LiCdN (F-43m)

This crystal was derived from LiZnN (F-43m) by replacing Zn by Cd.

PBEsol: plane-wave DFT (VASP), gave the structure
PET-OMat-S: machine-learned potential, relaxed for itself
r2SCAN+D3(BJ): meta-GGA DFT (GPAW), relaxed for itself
LDA: plane-wave DFT (ABINIT), relaxed for itself

Computing times, on virtual CPUs of a shared Intel Xeon server
Method | k-points | One run
PBEsol (VASP) | 11×11×11 | not given
LDA (ABINIT) | 11×11×11 | 3.2 min on 1 CPU
r2SCAN+D3(BJ) (GPAW) | 11×11×11 | not given
PET-OMat-S | n/a | under 1 s on 1 CPU
One run is the wall time to compute the 3-atom cell from scratch, at fixed geometry with those k-points, plus any analysis of its bands, orbitals and charges, which differs between methods.

A machine-learned potential finds that this structure, once disturbed, distorts and gains at least 29 meV per atom.

Cubic, F-43m (No. 216), with a = 5.311 Å
Li 4d (1/4, 1/4, 3/4)
N 4a (0, 0, 0)
Cd 4c (1/4, 1/4, 1/4)

Formation energy (eV/atom): PBEsol gives −0.033, PET-OMat-S gives −0.001, r2SCAN+D3(BJ) gives −0.077
Volume per atom (Å³): PBEsol gives 12.48, PET-OMat-S gives 13.06, r2SCAN+D3(BJ) gives 12.39, LDA gives 11.92
Bulk modulus (GPa): PBEsol gives 98, PET-OMat-S gives 106
Shear modulus (GPa): PBEsol gives 30, PET-OMat-S gives 19
Debye temperature from elasticity (K): PBEsol gives 328, PET-OMat-S gives 266
Highest TO phonon at Γ (cm⁻¹): PBEsol gives 339, PET-OMat-S gives 315

It has no band gap in PBEsol.

At 0 K, PBEsol finds no imaginary vibration at the zone centre, though PET-OMat-S finds it unstable, with imaginary vibration in a supercell of 24 atoms (down to 47i cm⁻¹).